Relaxed structures: In5NP2As2

One point defect at a time was put into In5NP2As2: In vacancy (site 2 of 5); In vacancy (site 5 of 5); In-on-As antisite (site 2 of 2). The perfect cell has 30 atoms. Its lattice was held, and the atoms relaxed.

In5NP2As2 (Cm), relaxed in r2SCAN:
{"group": "Cm", "cell": {"a": 7.12, "b": 4.111, "c": 17.019, "beta": 98.02}, "sites": [["As", "2a", 0.1545, 0.5, 0.9626], ["As", "2a", 0.3478, 0.5, 0.5428], ["In", "2a", 0.0084, 0, 0.0241], ["In", "2a", 0.1021, 0.5, 0.8071], ["In", "2a", 0.2012, 0, 0.6029], ["In", "2a", 0.2952, 0.5, 0.3867], ["In", "2a", 0.3943, 0, 0.1829], ["N", "2a", 0.0509, 0, 0.1524], ["P", "2a", 0.2511, 0, 0.7539], ["P", "2a", 0.4445, 0, 0.3346]]}

In5NP2As2 (Cm), relaxed in PBEsol:
{"group": "Cm", "cell": {"a": 7.084, "b": 4.09, "c": 16.979, "beta": 97.99}, "sites": [["As", "2a", 0.1523, 0, 0.4575], ["As", "2a", 0.3453, 0, 0.0376], ["In", "2a", 0.1058, 0.5, 0.8173], ["In", "2a", 0.205, 0, 0.6133], ["In", "2a", 0.2987, 0.5, 0.3968], ["In", "2a", 0.3979, 0, 0.193], ["In", "2a", 0.4913, 0.5, 0.9755], ["N", "2a", 0.449, 0.5, 0.8472], ["P", "2a", 0.0557, 0.5, 0.6656], ["P", "2a", 0.249, 0.5, 0.2462]]}

A neutral In vacancy (site 2 of 5) in In5NP2As2 (Cm), 30-atom cell, spin-polarized, relaxed in r2SCAN:
29
Lattice="0 7.1203 0 -6.1663 3.5601 0 -2.0554 1.1867 16.8523" pbc="T T T"
In -2.025 3.545 0.476
In -6.205 3.583 0.516
In -4.082 7.102 0.476
N -0.685 0.396 2.448
N -1.345 3.949 2.452
N -4.092 6.311 2.452
In -6.164 5.84 3.195
In -1.973 5.978 3.195
P -4.104 2.37 5.298
P -6.163 5.934 5.734
P -2.054 5.931 5.734
In -4.109 4.603 6.447
In -6.04 8.377 6.447
In -2.174 1.255 6.454
As -2.083 1.202 9.132
As -4.111 4.741 9.126
As -6.161 8.31 9.126
In -6.182 3.569 10.142
In -2.053 3.571 10.181
In -4.119 7.113 10.181
P -6.202 3.581 12.698
P -2.065 3.574 12.743
P -4.128 7.122 12.743
In -4.151 2.397 13.587
In -6.182 5.933 13.642
In -2.063 5.948 13.642
As -4.14 2.39 16.217
As -6.173 5.889 16.292
As -2.02 5.962 16.292

A neutral In vacancy (site 2 of 5) in In5NP2As2 (Cm), 30-atom cell, spin-polarized, relaxed in PBEsol:
29
Lattice="0 7.0843 0 -6.1352 3.5421 0 -2.0451 1.1807 16.8135" pbc="T T T"
In -2.028 3.541 0.546
In -4.081 7.07 0.546
In -6.148 3.55 0.553
N -0.71 0.41 2.457
N -1.34 3.948 2.459
N -4.09 6.271 2.459
In -6.138 5.893 3.161
In -2.037 5.911 3.161
P -4.086 2.359 5.281
P -6.132 5.9 5.712
P -2.041 5.903 5.712
In -2.158 1.246 6.424
In -4.084 4.584 6.419
In -6.012 8.329 6.419
As -2.065 1.192 9.094
As -4.084 4.717 9.088
As -6.127 8.262 9.088
In -6.139 3.544 10.116
In -2.038 3.547 10.156
In -4.091 7.075 10.156
P -6.147 3.549 12.655
P -2.047 3.548 12.704
P -4.097 7.083 12.704
In -4.11 2.373 13.579
In -6.14 5.891 13.597
In -2.036 5.914 13.597
As -4.127 2.382 16.215
As -6.137 5.86 16.232
As -2.008 5.927 16.232

A neutral In vacancy (site 5 of 5) in In5NP2As2 (Cm), 30-atom cell, spin-polarized, relaxed in r2SCAN:
29
Lattice="0 7.1203 0 -6.1663 3.5601 0 -2.0554 1.1867 16.8523" pbc="T T T"
In -1.94 3.634 0.369
In -4.237 7.193 0.369
In -6.173 10.543 0.369
N -2.049 3.57 2.539
N -4.128 7.13 2.538
N -6.172 10.67 2.539
In -4.109 2.381 3.052
In -6.171 5.928 3.052
In -2.065 5.939 3.057
P -4.108 2.376 5.63
P -6.167 5.93 5.63
P -2.059 5.935 5.641
In -2.055 1.191 6.535
In -4.115 4.745 6.535
In -6.162 8.304 6.524
As -2.048 1.184 9.178
As -4.105 4.742 9.178
As -6.159 8.303 9.172
In -2.045 3.56 10.297
In -4.095 7.111 10.296
In -6.161 10.671 10.297
P -2.053 3.768 12.807
P -3.928 7.015 12.811
P -6.345 10.574 12.807
In -4.106 2.374 13.542
In -6.164 5.929 13.542
As -2.066 5.94 15.819
As -4.116 2.378 16.21
As -6.173 5.936 16.21

A neutral In vacancy (site 5 of 5) in In5NP2As2 (Cm), 30-atom cell, spin-polarized, relaxed in PBEsol:
29
Lattice="0 7.0843 0 -6.1352 3.5421 0 -2.0451 1.1807 16.8135" pbc="T T T"
In -4.232 7.166 0.35
In -1.911 3.631 0.351
In -6.145 10.466 0.351
N -2.031 3.559 2.519
N -4.116 7.099 2.517
N -6.142 10.606 2.519
In -4.093 2.366 3.033
In -6.141 5.904 3.033
In -2.051 5.907 3.042
P -4.087 2.365 5.61
P -6.136 5.899 5.61
P -2.05 5.906 5.629
In -2.046 1.188 6.531
In -4.097 4.72 6.531
In -6.129 8.261 6.517
As -2.035 1.187 9.171
As -4.091 4.711 9.171
As -6.112 8.252 9.163
In -2.033 3.556 10.314
In -4.062 7.068 10.319
In -6.141 10.609 10.314
P -2.043 3.826 12.824
P -3.84 6.94 12.833
P -6.38 10.482 12.824
In -4.088 2.362 13.485
In -6.135 5.901 13.485
As -2.053 5.908 15.672
As -4.096 2.369 16.155
As -6.145 5.905 16.155

A neutral In-on-As antisite (site 2 of 2) in In5NP2As2 (Cm), 30-atom cell, spin-polarized, relaxed in r2SCAN:
30
Lattice="0 7.1203 0 -6.1663 3.5601 0 -2.0554 1.1867 16.8523" pbc="T T T"
In -4.114 7.122 0.549
In -6.162 3.565 0.553
In -2.058 3.554 0.553
N -2.098 3.533 2.682
N -6.164 3.61 2.682
N -4.074 7.099 2.678
In -2.067 5.94 3.149
In -4.102 2.38 3.161
In -6.167 5.923 3.161
P -6.17 5.943 5.687
P -2.054 5.932 5.669
P -4.121 9.492 5.687
In -4.11 4.752 6.519
In -6.175 8.312 6.536
In -2.059 8.303 6.519
As -4.078 4.763 9.116
As -6.191 8.321 9.13
As -2.052 8.27 9.116
In -2.054 3.513 10.093
In -6.125 3.583 10.093
In -4.142 7.138 10.095
P -2.054 3.51 12.612
P -6.123 3.584 12.612
P -4.148 7.142 12.615
In -2.05 5.931 13.322
In -4.109 2.373 13.557
In -6.165 5.933 13.557
In -2.066 5.94 15.987
As -6.163 5.935 16.227
As -4.111 9.49 16.227

A neutral In-on-As antisite (site 2 of 2) in In5NP2As2 (Cm), 30-atom cell, spin-polarized, relaxed in PBEsol:
30
Lattice="0 7.0843 0 -6.1352 3.5421 0 -2.0451 1.1807 16.8135" pbc="T T T"
In -2.037 3.542 0.562
In -4.106 7.094 0.555
In -6.131 10.619 0.562
N -2.082 3.518 2.687
N -6.133 3.587 2.687
N -4.06 7.067 2.68
In -2.052 5.907 3.138
In -4.087 2.364 3.152
In -6.136 5.899 3.152
P -6.141 5.914 5.673
P -2.045 5.904 5.651
P -4.102 9.446 5.673
In -4.09 4.729 6.501
In -6.146 8.271 6.519
In -2.051 8.262 6.501
As -4.049 4.741 9.09
As -2.04 8.22 9.09
As -6.164 8.281 9.105
In -2.042 3.486 10.073
In -6.085 3.568 10.073
In -4.126 7.105 10.076
P -2.043 3.486 12.582
P -6.086 3.568 12.582
P -4.131 7.108 12.586
In -2.039 5.9 13.264
In -4.088 2.36 13.537
In -6.133 5.902 13.537
In -2.059 5.911 15.923
As -6.132 5.906 16.192
As -4.091 9.442 16.192
